Relaxed structures: TiPt4Pd3Si8

In TiPt4Pd3Si8, one Pt atom in 8 (site 3 of 4) was replaced by Co, Ga or Ru. All runs used one cell of 32 atoms, in which the atoms and the lattice relaxed.

TiPt4Pd3Si8 (Pm), relaxed in r2SCAN:
{"group": "Pm", "cell": {"a": 5.583, "b": 3.511, "c": 12.326, "beta": 90.13}, "sites": [["Pd", "1a", 0.0015, 0, 0.593], ["Pd", "1a", 0.4993, 0, 0.647], ["Pd", "1b", 0.9954, 0.5, 0.9031], ["Pt", "1a", 0.4978, 0, 0.1609], ["Pt", "1a", 0.9996, 0, 0.1026], ["Pt", "1b", 0.0059, 0.5, 0.4024], ["Pt", "1b", 0.5077, 0.5, 0.3474], ["Si", "1a", 0.1646, 0, 0.7833], ["Si", "1a", 0.1807, 0, 0.2908], ["Si", "1a", 0.6727, 0, 0.968], ["Si", "1a", 0.6772, 0, 0.4625], ["Si", "1b", 0.3257, 0.5, 0.5367], ["Si", "1b", 0.3358, 0.5, 0.0361], ["Si", "1b", 0.8194, 0.5, 0.2109], ["Si", "1b", 0.8301, 0.5, 0.7122], ["Ti", "1b", 0.4866, 0.5, 0.8431]]}

TiPt4Pd3Si8 (Pm), relaxed in PBEsol:
{"group": "Pm", "cell": {"a": 5.56, "b": 3.492, "c": 12.24, "beta": 90.26}, "sites": [["Pd", "1a", 0.0055, 0, 0.5929], ["Pd", "1a", 0.5036, 0, 0.6487], ["Pd", "1b", 0.992, 0.5, 0.9043], ["Pt", "1a", 0.002, 0, 0.1008], ["Pt", "1a", 0.5, 0, 0.1609], ["Pt", "1b", 0.0026, 0.5, 0.4035], ["Pt", "1b", 0.504, 0.5, 0.3472], ["Si", "1a", 0.1657, 0, 0.7857], ["Si", "1a", 0.1799, 0, 0.2909], ["Si", "1a", 0.6731, 0, 0.9655], ["Si", "1a", 0.6777, 0, 0.4629], ["Si", "1b", 0.3253, 0.5, 0.5385], ["Si", "1b", 0.3352, 0.5, 0.0352], ["Si", "1b", 0.819, 0.5, 0.2102], ["Si", "1b", 0.8297, 0.5, 0.7117], ["Ti", "1b", 0.4846, 0.5, 0.8411]]}

TiPt4Pd3Si8 (Pm), relaxed in HSE06:
{"group": "Pm", "cell": {"a": 5.574, "b": 3.491, "c": 12.292, "beta": 90.13}, "sites": [["Pd", "1a", 0.4967, 0, 0.3529], ["Pd", "1a", 0.9988, 0, 0.4077], ["Pd", "1b", 0.9974, 0.5, 0.0965], ["Pt", "1a", 0.0032, 0, 0.8981], ["Pt", "1a", 0.5008, 0, 0.8382], ["Pt", "1b", 0.005, 0.5, 0.5974], ["Pt", "1b", 0.5073, 0.5, 0.653], ["Si", "1a", 0.1628, 0, 0.2179], ["Si", "1a", 0.1816, 0, 0.7092], ["Si", "1a", 0.6743, 0, 0.0317], ["Si", "1a", 0.6764, 0, 0.5378], ["Si", "1b", 0.3233, 0.5, 0.4629], ["Si", "1b", 0.3371, 0.5, 0.9636], ["Si", "1b", 0.8208, 0.5, 0.7894], ["Si", "1b", 0.8271, 0.5, 0.2882], ["Ti", "1b", 0.4875, 0.5, 0.1557]]}

Co substituting for Pt (site 3 of 4) in TiPt4Pd3Si8 (Pm), 1 in 8, relaxed in r2SCAN:
32
Lattice="-5.5457 3.4902 -0.0005 5.5457 3.4902 0.0005 0 3.4902 -12.3089" pbc="T T T"
Si 3.778 6.98 -11.983
Si -1.833 6.98 -11.932
Pd -0.041 5.219 -11.155
Pd -0.041 8.742 -11.155
Ti -2.854 5.217 -10.4
Ti 2.692 5.253 -10.399
Si 0.911 3.49 -9.655
Si 0.899 6.98 -9.649
Si -0.933 5.238 -8.779
Si -0.933 8.723 -8.779
Pd -2.77 6.98 -7.972
Pd 2.785 6.98 -7.968
Pd 0.023 3.49 -7.303
Pd 0.017 6.98 -7.298
Si -3.723 5.231 -6.588
Si 1.822 5.24 -6.587
Si -1.769 3.49 -5.675
Si -1.783 6.98 -5.678
Pt 0.045 1.738 -4.952
Pt 0.045 5.243 -4.952
Pt -2.715 5.229 -4.259
Pt 2.831 5.242 -4.258
Si 1.007 3.49 -3.574
Si 0.892 6.98 -3.451
Si -0.963 1.667 -2.543
Si -0.963 5.313 -2.543
Pt -2.827 3.49 -1.962
Pt 2.789 3.49 -1.961
Pt -0.009 3.49 -1.275
Co -0.015 6.98 -1.313
Si 1.818 1.717 -0.473
Si 1.818 5.264 -0.473

Co substituting for Pt (site 3 of 4) in TiPt4Pd3Si8 (Pm), 1 in 8, relaxed in PBEsol:
32
Lattice="-5.5297 3.4671 -0.0044 5.5297 3.4671 0.0044 -0.0088 3.4671 -12.2274" pbc="T T T"
Si 3.758 6.934 -11.886
Si -1.833 6.934 -11.827
Pd -0.067 5.182 -11.09
Pd -0.067 8.686 -11.09
Ti -2.861 5.179 -10.313
Ti 2.669 5.222 -10.308
Si 0.912 3.467 -9.615
Si 0.893 6.934 -9.614
Si -0.944 5.201 -8.717
Si -0.944 8.667 -8.717
Pd -2.748 6.934 -7.942
Pd 2.79 6.934 -7.934
Pd 0.037 3.467 -7.252
Pd 0.029 6.934 -7.251
Si -3.721 5.196 -6.566
Si 1.809 5.206 -6.561
Si -1.764 3.467 -5.645
Si -1.783 6.934 -5.647
Pt 0.024 1.72 -4.928
Pt 0.024 5.214 -4.928
Pt -2.729 5.19 -4.23
Pt 2.801 5.211 -4.226
Si 0.994 3.467 -3.551
Si 0.9 6.934 -3.423
Si -0.964 1.655 -2.514
Si -0.964 5.279 -2.514
Pt -2.787 3.467 -1.956
Pt 2.783 3.467 -1.948
Co 0.003 6.934 -1.277
Pt 0.006 3.467 -1.244
Si 1.8 1.694 -0.462
Si 1.8 5.24 -0.462

Co substituting for Pt (site 3 of 4) in TiPt4Pd3Si8 (Pm), 1 in 8, relaxed in HSE06:
32
Lattice="-5.5353 3.4712 0.0111 5.5353 3.4712 -0.0111 0.0256 3.4712 -12.2769" pbc="T T T"
Si 3.797 6.942 -11.959
Si -1.792 6.942 -11.894
Pd -0.006 5.186 -11.131
Pd -0.006 8.699 -11.131
Ti -2.822 5.189 -10.38
Ti 2.714 5.225 -10.391
Si 0.922 3.471 -9.621
Si 0.911 6.942 -9.615
Si -0.931 5.212 -8.751
Si -0.931 8.673 -8.751
Pd 2.781 6.942 -7.954
Pd -2.766 6.942 -7.946
Pd 0.025 3.471 -7.277
Pd 0.017 6.942 -7.27
Si -3.714 5.203 -6.569
Si 1.821 5.211 -6.58
Si -1.76 3.471 -5.657
Si -1.773 6.942 -5.656
Pt 0.05 1.731 -4.943
Pt 0.05 5.212 -4.943
Pt -2.703 5.2 -4.236
Pt 2.833 5.214 -4.247
Si 1.016 3.471 -3.565
Si 0.905 6.942 -3.448
Si -0.948 1.659 -2.53
Si -0.948 5.283 -2.53
Pt -2.807 3.471 -1.955
Pt 2.805 3.471 -1.969
Pt 0.013 3.471 -1.267
Co 0.005 6.942 -1.315
Si 1.825 1.707 -0.474
Si 1.825 5.235 -0.474

Ga substituting for Pt (site 3 of 4) in TiPt4Pd3Si8 (Pm), 1 in 8, relaxed in r2SCAN:
32
Lattice="-5.5721 3.5272 -0.0358 5.5721 3.5272 0.0358 -0.0773 3.5272 -12.349" pbc="T T T"
Si -1.903 7.054 -11.982
Si 3.635 7.054 -11.881
Pd -0.105 5.305 -11.173
Pd -0.105 8.804 -11.173
Ti -2.932 5.31 -10.396
Ti 2.64 5.271 -10.36
Si 0.861 3.527 -9.704
Si 0.878 7.054 -9.654
Si -0.982 5.298 -8.81
Si -0.982 8.81 -8.81
Pd -2.824 7.054 -8
Pd 2.76 7.054 -7.954
Pd -0.033 3.527 -7.365
Pd -0.022 7.054 -7.333
Si -3.789 5.294 -6.66
Si 1.783 5.287 -6.624
Si -1.826 3.527 -5.708
Si -1.843 7.054 -5.726
Pt -0.009 1.778 -5.019
Pt -0.009 5.277 -5.019
Pt -2.798 5.29 -4.295
Pt 2.774 5.291 -4.259
Si 0.968 3.527 -3.604
Si 0.909 7.054 -3.597
Si -1.036 1.755 -2.65
Si -1.036 5.299 -2.65
Pt -2.906 3.527 -1.974
Pt 2.763 3.527 -1.948
Pt -0.043 3.527 -1.315
Ga 0.086 7.054 -1.14
Si 1.943 1.835 -0.398
Si 1.943 5.22 -0.398

Ga substituting for Pt (site 3 of 4) in TiPt4Pd3Si8 (Pm), 1 in 8, relaxed in PBEsol:
32
Lattice="-5.5487 3.5155 -0.0359 5.5487 3.5155 0.0359 -0.078 3.5155 -12.2402" pbc="T T T"
Si -1.894 7.031 -11.847
Si 3.618 7.031 -11.741
Pd -0.121 5.281 -11.097
Pd -0.121 8.781 -11.097
Ti -2.933 5.294 -10.285
Ti 2.616 5.253 -10.249
Si 0.853 3.516 -9.639
Si 0.869 7.031 -9.598
Si -0.986 5.28 -8.726
Si -0.986 8.783 -8.726
Pd -2.799 7.031 -7.951
Pd 2.764 7.031 -7.909
Pd -0.018 3.516 -7.294
Pd -0.006 7.031 -7.268
Si -3.781 5.275 -6.629
Si 1.768 5.271 -6.593
Si -1.822 3.516 -5.662
Si -1.837 7.031 -5.679
Pt -0.028 1.767 -4.985
Pt -0.028 5.264 -4.985
Pt -2.804 5.271 -4.257
Pt 2.745 5.276 -4.221
Si 0.957 3.516 -3.58
Si 0.912 7.031 -3.568
Si -1.033 1.744 -2.607
Si -1.033 5.287 -2.607
Pt -2.865 3.516 -1.96
Pt 2.771 3.516 -1.942
Pt -0.02 3.516 -1.278
Ga 0.12 7.031 -1.086
Si 1.938 1.837 -0.389
Si 1.938 5.194 -0.389

Ga substituting for Pt (site 3 of 4) in TiPt4Pd3Si8 (Pm), 1 in 8, relaxed in HSE06:
32
Lattice="-5.5771 3.4975 -0.035 5.5771 3.4975 0.035 -0.0758 3.4975 -12.3221" pbc="T T T"
Si -1.897 6.995 -11.95
Si 3.637 6.995 -11.847
Pd -0.104 5.253 -11.166
Pd -0.104 8.737 -11.166
Ti -2.934 5.265 -10.374
Ti 2.643 5.227 -10.339
Si 0.868 3.498 -9.687
Si 0.884 6.995 -9.636
Si -0.993 5.254 -8.794
Si -0.993 8.736 -8.794
Pd -2.827 6.995 -7.974
Pd 2.764 6.995 -7.93
Pd -0.037 3.498 -7.351
Pd -0.021 6.995 -7.322
Si 1.776 5.242 -6.611
Si -3.801 5.251 -6.646
Si -1.825 3.498 -5.693
Si -1.84 6.995 -5.714
Pt -0.014 1.758 -5.016
Pt -0.014 5.237 -5.016
Pt -2.803 5.246 -4.278
Pt 2.774 5.246 -4.243
Si 0.963 3.498 -3.6
Si 0.92 6.995 -3.589
Si -1.042 1.735 -2.641
Si -1.042 5.26 -2.641
Pt -2.892 3.498 -1.973
Pt 2.756 3.498 -1.951
Pt -0.038 3.498 -1.311
Ga 0.11 6.995 -1.118
Si 1.957 1.824 -0.391
Si 1.957 5.171 -0.391

Ru substituting for Pt (site 3 of 4) in TiPt4Pd3Si8 (Pm), 1 in 8, relaxed in r2SCAN:
32
Lattice="-5.5604 3.4877 0.0004 5.5604 3.4877 -0.0004 0.002 3.4877 -12.371" pbc="T T T"
Si -1.829 6.975 -11.995
Si 3.747 6.975 -12.024
Pd -0.038 5.243 -11.169
Pd -0.038 8.707 -11.169
Ti -2.865 5.229 -10.447
Ti 2.696 5.234 -10.447
Si 0.893 3.488 -9.697
Si 0.914 6.975 -9.671
Si -0.94 5.243 -8.81
Si -0.94 8.707 -8.81
Pd -2.774 6.975 -8.018
Pd 2.793 6.975 -8.01
Pd 0.027 3.488 -7.345
Pd 0.021 6.975 -7.321
Si -3.736 5.231 -6.629
Si 1.824 5.232 -6.629
Si -1.767 3.488 -5.721
Si -1.787 6.975 -5.713
Pt 0.046 1.742 -4.987
Pt 0.046 5.233 -4.987
Pt -2.724 5.223 -4.302
Pt 2.836 5.24 -4.303
Si 1.011 3.488 -3.599
Si 0.929 6.975 -3.502
Si -0.983 1.692 -2.589
Si -0.983 5.284 -2.589
Pt -2.768 3.488 -1.994
Pt 2.752 3.488 -1.967
Pt -0.003 3.488 -1.285
Ru 0.005 6.975 -1.276
Si 1.833 1.702 -0.466
Si 1.833 5.273 -0.466

Ru substituting for Pt (site 3 of 4) in TiPt4Pd3Si8 (Pm), 1 in 8, relaxed in PBEsol:
32
Lattice="-5.5457 3.4609 -0.0032 5.5457 3.4609 0.0032 -0.006 3.4609 -12.3015" pbc="T T T"
Si -1.829 6.922 -11.907
Si 3.736 6.922 -11.934
Pd -0.06 5.206 -11.115
Pd -0.06 8.638 -11.115
Ti -2.869 5.19 -10.37
Ti 2.677 5.193 -10.366
Si 0.895 3.461 -9.666
Si 0.912 6.922 -9.635
Si -0.951 5.203 -8.758
Si -0.951 8.64 -8.758
Pd -2.757 6.922 -7.993
Pd 2.799 6.922 -7.984
Pd 0.039 3.461 -7.303
Pd 0.03 6.922 -7.278
Si -3.735 5.19 -6.611
Si 1.811 5.193 -6.608
Si -1.764 3.461 -5.699
Si -1.789 6.922 -5.688
Pt 0.024 1.725 -4.97
Pt 0.024 5.196 -4.97
Pt -2.741 5.178 -4.277
Pt 2.804 5.204 -4.274
Si 1.003 3.461 -3.576
Si 0.932 6.922 -3.48
Si -0.984 1.68 -2.571
Si -0.984 5.242 -2.571
Pt -2.742 3.461 -1.986
Pt 2.758 3.461 -1.956
Pt 0.014 3.461 -1.257
Ru 0.02 6.922 -1.248
Si 1.821 1.686 -0.451
Si 1.821 5.236 -0.451

Ru substituting for Pt (site 3 of 4) in TiPt4Pd3Si8 (Pm), 1 in 8, relaxed in HSE06:
32
Lattice="-5.5542 3.4625 0.0047 5.5542 3.4625 -0.0047 0.0116 3.4625 -12.3491" pbc="T T T"
Si -1.816 6.925 -11.969
Si 3.76 6.925 -12.011
Pd -0.026 5.21 -11.157
Pd -0.026 8.64 -11.157
Ti -2.853 5.188 -10.436
Ti 2.701 5.2 -10.441
Si 0.893 3.463 -9.679
Si 0.922 6.925 -9.646
Si -0.939 5.205 -8.793
Si -0.939 8.645 -8.793
Pd -2.768 6.925 -8.004
Pd 2.792 6.925 -7.996
Pd 0.029 3.463 -7.328
Pd 0.023 6.925 -7.304
Si -3.732 5.195 -6.616
Si 1.822 5.192 -6.62
Si -1.758 3.463 -5.709
Si -1.78 6.925 -5.701
Pt 0.048 1.728 -4.983
Pt 0.048 5.197 -4.983
Pt -2.718 5.184 -4.287
Pt 2.836 5.204 -4.292
Si 1.009 3.463 -3.591
Si 0.932 6.925 -3.49
Si -0.978 1.677 -2.578
Si -0.978 5.248 -2.578
Pt -2.754 3.463 -1.991
Pt 2.751 3.463 -1.973
Pt 0.005 3.463 -1.275
Ru 0.012 6.925 -1.276
Si 1.836 1.687 -0.464
Si 1.836 5.238 -0.464
